Relaxed structures: WMoSe2Te2

The amount of Bi in strained WMoSe2Te2 was varied, by putting it in place of one Te atom in cells of 24 and 12 atoms. In each cell the atoms and the lattice normal to the strained plane relaxed.

WMoSe2Te2 (P-6m2), under +1.2% of biaxial strain in the (0001) plane, relaxed in PBE+D3(BJ) (VASP):
{"group": "P-6m2", "cell": {"a": 3.416, "c": 13.223}, "sites": [["Mo", "1a", 0, 0, 0], ["Se", "2g", 0, 0, 0.3761], ["Te", "2h", "1/3", "2/3", 0.1398], ["W", "1d", "1/3", "2/3", 0.5]]}

Bi substituting for Te in WMoSe2Te2 (P-6m2), under +1.2% of biaxial strain in the (0001) plane, 12.5% Bi, spin-polarized, relaxed in PBE+D3(BJ) (VASP):
{"group": "P3m1", "cell": {"a": 6.832, "c": 13.327}, "sites": [["Bi", "1a", 0, 0, 0.1556], ["Mo", "1b", "1/3", "2/3", 0.9986], ["Mo", "3d", 0.3287, 0.1644, 0.9969], ["Se", "1b", "1/3", "2/3", 0.3774], ["Se", "1b", "1/3", "2/3", 0.6239], ["Se", "3d", 0.3332, 0.1666, 0.6237], ["Se", "3d", 0.3342, 0.1671, 0.3779], ["Te", "1a", 0, 0, 0.8575], ["Te", "3d", 0.0001, 0.5, 0.1369], ["Te", "3d", 0.5005, 0.001, 0.8591], ["W", "1a", 0, 0, 0.5006], ["W", "3d", 0.0004, 0.5002, 0.5009]]}

Bi substituting for Te in WMoSe2Te2 (P-6m2), under +1.2% of biaxial strain in the (0001) plane, 25% Bi, relaxed in PBE+D3(BJ) (VASP):
12
Lattice="-3.4158 0 0 1.7079 -2.9581 0 0 0 26.8703" pbc="T T T"
Bi -1.708 -0.986 2.01
Se 0 -1.972 5.203
W -1.708 -0.986 6.844
Se 0 -1.972 8.483
Te -1.708 -0.986 11.605
Mo 0 -1.972 13.454
Te -1.708 -0.986 15.303
Se 0 -1.972 18.428
W -1.708 -0.986 20.067
Se 0 -1.972 21.706
Te -1.708 -0.986 24.864
Mo 0 -1.972 26.689
